Co2InGe2 (P-3m1)

Co2InGe2 was derived from Co2GaGe2 (P-3m1) by replacing Ga by In.

Method
Structure relaxed by r2SCAN in our DFT code. Relaxed separately: the hybrid HSE06 (our DFT code) and PBEsol (our DFT code).

Computing times, on virtual CPUs of a shared AMD EPYC server
Method | k-points | One run
r2SCAN (our DFT code) | 10×10×8 | 53 s on 1 CPU
PBEsol (our DFT code) | 10×10×8 | 32 s on 1 CPU
r2SCAN (our DFT code, second run) | 10×10×8 | 36 s on 1 CPU
HSE06 (our DFT code) | 8×8×7 | 47 s on 4 CPUs
HSE12s+SOC (our DFT code) | 8×8×7 | 3.7 min on 12 CPUs
One run is the wall time to compute the 5-atom cell from scratch, at fixed geometry with those k-points, plus any analysis of its bands, orbitals and charges, which differs between methods.

A machine-learned potential finds that this structure, once disturbed, distorts and gains at least 46 meV per atom. The properties listed below are for a state with no moment on Co. HSE06 tends to make a metal's bands too wide and its moments too large, so a GGA is often nearer to measurement. The density of states is a broadened average over interpolated bands, and can be 20% or more from the value at the Fermi level itself.

Structure
The crystal is trigonal (P-3m1). Its primitive cell in fractional coordinates:
a, b, c = 4.328, 4.328, 4.641 Å; α, β, γ = 90°, 90°, 120°
Co 0.3333 0.6667 0.1494
Co 0.6667 0.3333 0.8506
In 0 0 0
Ge 0.3333 0.6667 0.6477
Ge 0.6667 0.3333 0.3523

Stability
At 0 K, r2SCAN finds no imaginary vibration at the zone centre, though the machine-learned potential SevenNet-l3i5 finds it unstable, with imaginary vibration in a supercell of 40 atoms (down to 36i cm⁻¹). In r2SCAN it is unstable against its elements.

Properties
Property | Method and value
Formation energy (eV/atom) | r2SCAN gives 0.066, HSE06 gives 0.178, PBEsol gives −0.112
Volume per atom (Å³) | r2SCAN gives 15.06, HSE06 gives 14.90, PBEsol gives 14.90
Bulk modulus (GPa) | HSE06 gives 135, PBEsol gives 135
Density of states at E_F (states/eV per atom) | r2SCAN gives 0.34, HSE06 gives 0.24, PBEsol gives 0.35
Shear modulus (GPa) | PBEsol gives 47
Debye temperature from elasticity (K) | PBEsol gives 321

It has no band gap in r2SCAN, and the states at the Fermi level are mainly Co d. It has none in HSE06 or HSE12s+SOC either. BLYP in the program VASP disagrees on the volume per atom, giving 16.87 Å³. The machine-learned potential SevenNet-l3i5 disagrees on the shear modulus, giving 26 GPa.